Relaxed structures: Cd4Zn2S3Se3

In Cd4Zn2S3Se3, one S atom in 9 (site 2 of 3) was replaced by P or I. All runs used one cell of 36 atoms, in which the atoms and the lattice relaxed.

Cd4Zn2S3Se3 (P3m1), relaxed in r2SCAN (VASP):
{"group": "P3m1", "cell": {"a": 4.121, "c": 20.467}, "sites": [["Cd", "1a", 0, 0, 0.5004], ["Cd", "1c", "2/3", "1/3", 0.0068], ["Cd", "1c", "2/3", "1/3", 0.3334], ["Cd", "1c", "2/3", "1/3", 0.668], ["S", "1a", 0, 0, 0.6244], ["S", "1c", "2/3", "1/3", 0.131], ["S", "1c", "2/3", "1/3", 0.4571], ["Se", "1a", 0, 0, 0.2816], ["Se", "1a", 0, 0, 0.9546], ["Se", "1c", "2/3", "1/3", 0.7977], ["Zn", "1a", 0, 0, 0.1619], ["Zn", "1a", 0, 0, 0.8349]]}

P substituting for S (site 2 of 3) in Cd4Zn2S3Se3 (P3m1), 1 in 9, relaxed in r2SCAN (VASP):
{"group": "P31m", "cell": {"a": 7.113, "c": 20.598}, "sites": [["Cd", "1a", 0, 0, 0.4969], ["Cd", "2b", "1/3", "2/3", 0.4987], ["Cd", "3c", 0, 0.3264, 0.3324], ["Cd", "3c", 0, 0.3319, 0.9927], ["Cd", "3c", 0, 0.3345, 0.6658], ["P", "1a", 0, 0, 0.3763], ["S", "2b", "1/3", "2/3", 0.3749], ["S", "3c", 0, 0.3328, 0.8694], ["S", "3c", 0, 0.3343, 0.5442], ["Se", "1a", 0, 0, 0.0465], ["Se", "1a", 0, 0, 0.7189], ["Se", "2b", "1/3", "2/3", 0.045], ["Se", "2b", "1/3", "2/3", 0.7198], ["Se", "3c", 0, 0.3353, 0.2017], ["Zn", "1a", 0, 0, 0.1669], ["Zn", "1a", 0, 0, 0.8377], ["Zn", "2b", "1/3", "2/3", 0.1648], ["Zn", "2b", "1/3", "2/3", 0.8386]]}

P substituting for S (site 2 of 3) in Cd4Zn2S3Se3 (P3m1), 1 in 9, relaxed in PBEsol (Quantum ESPRESSO):
{"group": "P31m", "cell": {"a": 7.056, "c": 20.435}, "sites": [["Cd", "1a", 0, 0, 0.5031], ["Cd", "2b", "1/3", "2/3", 0.5014], ["Cd", "3c", 0, 0.6654, 0.3346], ["Cd", "3c", 0, 0.6679, 0.0077], ["Cd", "3c", 0, 0.6732, 0.6671], ["P", "1a", 0, 0, 0.6237], ["S", "2b", "1/3", "2/3", 0.625], ["S", "3c", 0, 0.6658, 0.456], ["S", "3c", 0, 0.6671, 0.1308], ["Se", "1a", 0, 0, 0.2814], ["Se", "1a", 0, 0, 0.9537], ["Se", "2b", "1/3", "2/3", 0.2804], ["Se", "2b", "1/3", "2/3", 0.9551], ["Se", "3c", 0, 0.6647, 0.7978], ["Zn", "1a", 0, 0, 0.1621], ["Zn", "1a", 0, 0, 0.8329], ["Zn", "2b", "1/3", "2/3", 0.1613], ["Zn", "2b", "1/3", "2/3", 0.8348]]}

I substituting for S (site 2 of 3) in Cd4Zn2S3Se3 (P3m1), 1 in 9, relaxed in r2SCAN (VASP):
{"group": "P31m", "cell": {"a": 7.22, "c": 20.695}, "sites": [["Cd", "1a", 0, 0, 0.4738], ["Cd", "2b", "1/3", "2/3", 0.4964], ["Cd", "3c", 0, 0.6167, 0.6779], ["Cd", "3c", 0, 0.6624, 0.3284], ["Cd", "3c", 0, 0.6698, 0.009], ["I", "1a", 0, 0, 0.622], ["S", "2b", "1/3", "2/3", 0.6223], ["S", "3c", 0, 0.6588, 0.4529], ["S", "3c", 0, 0.668, 0.1316], ["Se", "1a", 0, 0, 0.2819], ["Se", "1a", 0, 0, 0.9554], ["Se", "2b", "1/3", "2/3", 0.2786], ["Se", "2b", "1/3", "2/3", 0.9591], ["Se", "3c", 0, 0.6637, 0.8032], ["Zn", "1a", 0, 0, 0.1616], ["Zn", "1a", 0, 0, 0.837], ["Zn", "2b", "1/3", "2/3", 0.1591], ["Zn", "2b", "1/3", "2/3", 0.8417]]}

I substituting for S (site 2 of 3) in Cd4Zn2S3Se3 (P3m1), 1 in 9, relaxed in PBEsol (Quantum ESPRESSO):
{"group": "P31m", "cell": {"a": 7.161, "c": 20.512}, "sites": [["Cd", "1a", 0, 0, 0.5252], ["Cd", "2b", "1/3", "2/3", 0.5034], ["Cd", "3c", 0, 0.3303, 0.9909], ["Cd", "3c", 0, 0.3374, 0.6711], ["Cd", "3c", 0, 0.3814, 0.3226], ["I", "1a", 0, 0, 0.378], ["S", "2b", "1/3", "2/3", 0.3778], ["S", "3c", 0, 0.3321, 0.8683], ["S", "3c", 0, 0.3411, 0.5467], ["Se", "1a", 0, 0, 0.0445], ["Se", "1a", 0, 0, 0.718], ["Se", "2b", "1/3", "2/3", 0.0409], ["Se", "2b", "1/3", "2/3", 0.7212], ["Se", "3c", 0, 0.3363, 0.197], ["Zn", "1a", 0, 0, 0.1634], ["Zn", "1a", 0, 0, 0.8389], ["Zn", "2b", "1/3", "2/3", 0.1588], ["Zn", "2b", "1/3", "2/3", 0.8414]]}
